Crystal record: La3Co5HfO14 (P1)

The starting structure is that of La3Ga5ZrO14 (P321), with Ga replaced by Co, and Zr replaced by Hf.

Method
VASP relaxed the atoms and the lattice in PBE+U, with PBE PAW potentials (O, Co, La, Hf_pv), a 520 eV cutoff, Gaussian smearing of 0.05 eV, U = 3.32 eV on Co d and 3×3×4 k-points along the computed cell's own vectors. r2SCAN was run once at that geometry, with no U, from the same starting spins. The spins are collinear and spin–orbit coupling is left out, so no moment has an orbital part. An atom's moment is the part within a sphere round it, so the atoms' moments needn't add up to the cell's. In a test, such moments on V to Ni lay typically 0.2 to 0.4 μB from measured ordered moments. In a test, a search of spin orders like the one below ended with antiparallel spins for three in four known antiferromagnets, and with parallel ones for seven in eight ferromagnets.

Computing times, on virtual CPUs of a shared Intel Xeon server
Method | k-points | Work | Runs | Total CPU time
PBE+U (VASP) | 3×3×4 | 1 cell of 23 atoms, relaxed | 67 | 50 h
r2SCAN (VASP) | 3×3×4 | 1 cell of 23 atoms, fixed geometry | 1 | 2.7 h
A total includes any relaxation, mostly from another method's geometry, and further runs for band edges, spin states, other properties or references, whose cells and meshes can differ.

The PBE+U formation energy is against the pure elements, each relaxed by the same method but with no U on Co. It includes the fitted corrections of Wang et al. (2021) that the Materials Project uses: −0.687 eV for each O and −1.638 eV for each Co. In a test on known compounds, such values lay typically 0.05 eV per atom from measured enthalpies, and over 0.18 in one case of ten. It doesn't show whether the crystal is stable against other compounds.

Structure
The crystal is triclinic, P1 (No. 1), with a = 5.212 Å, b = 8.231 Å, c = 8.268 Å, α = 61.1°, β = 89.1°, γ = 89.1°. These and the sites are of the conventional cell, and the computed one has 23 atoms.

Element | Site | Position | Spin moment in PBE+U (μB) | Spin moment in r2SCAN (μB)
O | 1a | 0.7682, 0.7657, 0.0949 | 0.17 | 0.18
O | 1a | 0.7694, 0.1004, 0.1413 | 0.18 | 0.20
O | 1a | 0.2327, 0.8493, 0.9103 | 0.17 | 0.19
O | 1a | 0.7579, 0.1413, 0.7790 | 0.20 | 0.22
O | 1a | 0.2435, 0.2217, 0.8495 | 0.20 | 0.21
O | 1a | 0.2357, 0.9171, 0.2311 | 0.17 | 0.18
O | 1a | 0.8139, 0.3289, 0.3455 | −0.24 | −0.27
O | 1a | 0.1858, 0.6579, 0.6682 | −0.24 | −0.27
O | 1a | 0.7060, 0.8468, 0.7053 | −0.06 | −0.08
O | 1a | 0.7074, 0.7077, 0.4557 | 0.02 | 0.02
O | 1a | 0.3113, 0.5365, 0.3291 | 0.02 | 0.02
O | 1a | 0.7049, 0.4602, 0.8361 | 0.02 | 0.02
O | 1a | 0.3120, 0.1355, 0.5323 | 0.02 | 0.03
O | 1a | 0.3111, 0.3298, 0.1287 | −0.06 | −0.07
Co | 1a | 0.4709, 0.3333, 0.3221 | −2.88 | −2.79
Co | 1a | 0.5261, 0.6797, 0.6680 | −2.89 | −2.80
Co | 1a | 0.4893, 0.0095, 0.7583 | 3.00 | 2.94
Co | 1a | 0.5017, 0.7537, 0.2519 | 3.00 | 2.94
Co | 1a | 0.5092, 0.2444, 0.9846 | 3.01 | 2.94
La | 1a | 0.9886, 0.9989, 0.4325 | 0.01 | 0.01
La | 1a | 0.9891, 0.4302, 0.5737 | 0.02 | 0.02
La | 1a | 0.9888, 0.5714, 0.9919 | 0.01 | 0.01
Hf | 1a | 0.0022, 0.9955, 0.0046 | 0.05 | 0.04

Results
Property | Method and value
Net spin moment of the 23-atom cell | PBE+U gives 4.00 μB, r2SCAN gives 4.00 μB
Formation energy | PBE+U gives −2.486 eV/atom
Volume | PBE+U gives 13.50 Å³ per atom

In PBE+U the state given has antiparallel spins that don't cancel, and a gap at the computed k-points. Its spins started with sizes of 4 μB on Co. The crystal was first relaxed from a start with parallel spins, and two other patterns of signs were then tried at that geometry. The lower lay 117 meV per atom of Co below the first state, so it was relaxed in its turn and was taken further. The first had parallel spins, with a net moment of 20.00 μB for this cell. An order that wasn't tried may lie lower. While the symmetry was kept, the lowest of these states had partly filled d levels and no gap. So it was relaxed again with no symmetry, which lets the d orbitals fill otherwise. That lowered it by 35 meV per atom, and gave the structure and values here. The orders weren't compared again. Any distortions of under 0.02 Å were then averaged out. The crystal started in the space group P321 and ended in P1. That change may belong to this one state at 0 K, and need not be seen in a sample.